Relaxed structures: Ti2Hf2MoC5

One point defect at a time was put into Ti2Hf2MoC5: C vacancy (next to 3 Hf and 3 Mo); Hf vacancy; B interstitial. The perfect cell has 40 atoms. Its lattice was held, and the atoms relaxed.

A neutral C vacancy (next to 3 Hf and 3 Mo) in Ti2Hf2MoC5 (R-3m), 40-atom cell, relaxed in r2SCAN:
{"group": "R3m", "cell": {"a": 6.302, "c": 38.641}, "sites": [["C", "3a", 0, 0, 0.0004], ["C", "3a", 0, 0, 0.1994], ["C", "3a", 0, 0, 0.399], ["C", "3a", 0, 0, 0.6025], ["C", "9b", 0, 0.5, 0.8009], ["C", "9b", 0.0012, 0.5006, 0.0001], ["C", "9b", 0.0014, 0.5007, 0.6026], ["C", "9b", 0.0016, 0.5008, 0.3976], ["C", "9b", 0.1677, 0.3354, 0.5313], ["Hf", "3a", 0, 0, 0.0991], ["Hf", "3a", 0, 0, 0.9003], ["Hf", "9b", 0.0051, 0.5025, 0.0982], ["Hf", "9b", 0.1672, 0.3343, 0.2347], ["Mo", "3a", 0, 0, 0.4993], ["Mo", "9b", 0.1778, 0.3555, 0.8344], ["Ti", "3a", 0, 0, 0.3019], ["Ti", "3a", 0, 0, 0.6989], ["Ti", "9b", 0.0025, 0.5013, 0.6981], ["Ti", "9b", 0.1668, 0.3336, 0.6348]]}

A neutral C vacancy (next to 3 Hf and 3 Mo) in Ti2Hf2MoC5 (R-3m), 40-atom cell, relaxed in PBEsol:
{"group": "R3m", "cell": {"a": 6.255, "c": 38.402}, "sites": [["C", "3a", 0, 0, 0.0003], ["C", "3a", 0, 0, 0.1992], ["C", "3a", 0, 0, 0.3987], ["C", "3a", 0, 0, 0.6027], ["C", "9b", 0.0009, 0.5005, 0.0001], ["C", "9b", 0.0012, 0.5006, 0.3973], ["C", "9b", 0.0014, 0.5007, 0.6028], ["C", "9b", 0.1668, 0.3337, 0.1342], ["C", "9b", 0.1678, 0.3356, 0.5312], ["Hf", "3a", 0, 0, 0.0991], ["Hf", "3a", 0, 0, 0.9005], ["Hf", "9b", 0.0043, 0.5022, 0.0981], ["Hf", "9b", 0.1672, 0.3344, 0.2348], ["Mo", "3a", 0, 0, 0.4991], ["Mo", "9b", 0.1767, 0.3534, 0.8345], ["Ti", "3a", 0, 0, 0.302], ["Ti", "3a", 0, 0, 0.6987], ["Ti", "9b", 0.0024, 0.5012, 0.6981], ["Ti", "9b", 0.1668, 0.3336, 0.6349]]}

A neutral Hf vacancy in Ti2Hf2MoC5 (R-3m), 40-atom cell, relaxed in r2SCAN:
{"group": "R3m", "cell": {"a": 6.302, "c": 38.641}, "sites": [["C", "3a", 0, 0, 0.1993], ["C", "3a", 0, 0, 0.3975], ["C", "3a", 0, 0, 0.6021], ["C", "3a", 0, 0, 0.8016], ["C", "3a", 0, 0, 0.9998], ["C", "9b", 0.1669, 0.3339, 0.3341], ["C", "9b", 0.1671, 0.3343, 0.7311], ["C", "9b", 0.1681, 0.3361, 0.5314], ["C", "9b", 0.1684, 0.3368, 0.1346], ["C", "9b", 0.1708, 0.3417, 0.9376], ["Hf", "3a", 0, 0, 0.0998], ["Hf", "9b", 0.0019, 0.501, 0.9012], ["Hf", "9b", 0.1667, 0.3335, 0.4316], ["Mo", "3a", 0, 0, 0.4974], ["Mo", "9b", 0.0132, 0.5066, 0.5017], ["Ti", "3a", 0, 0, 0.3015], ["Ti", "3a", 0, 0, 0.6972], ["Ti", "9b", 0.0007, 0.5004, 0.6979], ["Ti", "9b", 0.1702, 0.3403, 0.6331]]}

A neutral Hf vacancy in Ti2Hf2MoC5 (R-3m), 40-atom cell, relaxed in PBEsol:
{"group": "R3m", "cell": {"a": 6.255, "c": 38.402}, "sites": [["C", "3a", 0, 0, 0.1991], ["C", "3a", 0, 0, 0.3973], ["C", "3a", 0, 0, 0.6025], ["C", "3a", 0, 0, 0.8016], ["C", "3a", 0, 0, 0.9998], ["C", "9b", 0.1668, 0.3336, 0.3338], ["C", "9b", 0.167, 0.3339, 0.7307], ["C", "9b", 0.1678, 0.3356, 0.1347], ["C", "9b", 0.1684, 0.3368, 0.5315], ["C", "9b", 0.1699, 0.3397, 0.9374], ["Hf", "3a", 0, 0, 0.0995], ["Hf", "9b", 0, 0.5, 0.0984], ["Hf", "9b", 0.0016, 0.5008, 0.9012], ["Mo", "3a", 0, 0, 0.4983], ["Mo", "9b", 0.0094, 0.5047, 0.5014], ["Ti", "3a", 0, 0, 0.3016], ["Ti", "3a", 0, 0, 0.6974], ["Ti", "9b", 0.0007, 0.5004, 0.6979], ["Ti", "9b", 0.1695, 0.3391, 0.6334]]}

A neutral B interstitial in Ti2Hf2MoC5 (R-3m), 40-atom cell, relaxed in r2SCAN:
{"group": "R3m", "cell": {"a": 6.302, "c": 38.641}, "sites": [["B", "3a", 0, 0, 0.15], ["C", "3a", 0, 0, 0.1072], ["C", "3a", 0, 0, 0.3041], ["C", "3a", 0, 0, 0.5016], ["C", "3a", 0, 0, 0.7025], ["C", "3a", 0, 0, 0.8983], ["C", "9b", 0.0004, 0.5002, 0.8994], ["C", "9b", 0.0016, 0.5008, 0.1029], ["C", "9b", 0.0029, 0.5014, 0.3023], ["C", "9b", 0.0049, 0.5025, 0.6993], ["C", "9b", 0.1774, 0.3549, 0.8332], ["Hf", "3a", 0, 0, 0.3987], ["Hf", "3a", 0, 0, 0.5993], ["Hf", "9b", 0.0007, 0.5003, 0.6015], ["Hf", "9b", 0.0017, 0.5008, 0.4021], ["Mo", "3a", 0, 0, 0.0031], ["Mo", "9b", 0.1804, 0.3608, 0.3344], ["Ti", "3a", 0, 0, 0.2049], ["Ti", "3a", 0, 0, 0.8022], ["Ti", "9b", 0.1672, 0.3344, 0.5331], ["Ti", "9b", 0.1836, 0.3673, 0.134]]}

A neutral B interstitial in Ti2Hf2MoC5 (R-3m), 40-atom cell, relaxed in PBEsol:
{"group": "R3m", "cell": {"a": 6.255, "c": 38.402}, "sites": [["B", "3a", 0, 0, 0.1502], ["C", "3a", 0, 0, 0.1072], ["C", "3a", 0, 0, 0.3042], ["C", "3a", 0, 0, 0.5018], ["C", "3a", 0, 0, 0.7017], ["C", "3a", 0, 0, 0.8982], ["C", "9b", 0.0007, 0.5004, 0.103], ["C", "9b", 0.0019, 0.501, 0.3025], ["C", "9b", 0.0034, 0.5017, 0.6992], ["C", "9b", 0.1669, 0.3337, 0.2326], ["C", "9b", 0.1778, 0.3556, 0.8332], ["Hf", "3a", 0, 0, 0.3994], ["Hf", "3a", 0, 0, 0.5998], ["Hf", "9b", 0.0009, 0.5004, 0.4021], ["Hf", "9b", 0.0012, 0.5006, 0.6012], ["Mo", "3a", 0, 0, 0.0023], ["Mo", "9b", 0.1766, 0.3531, 0.3346], ["Ti", "3a", 0, 0, 0.2048], ["Ti", "3a", 0, 0, 0.8023], ["Ti", "9b", 0.1669, 0.3338, 0.533], ["Ti", "9b", 0.1834, 0.3668, 0.1342]]}
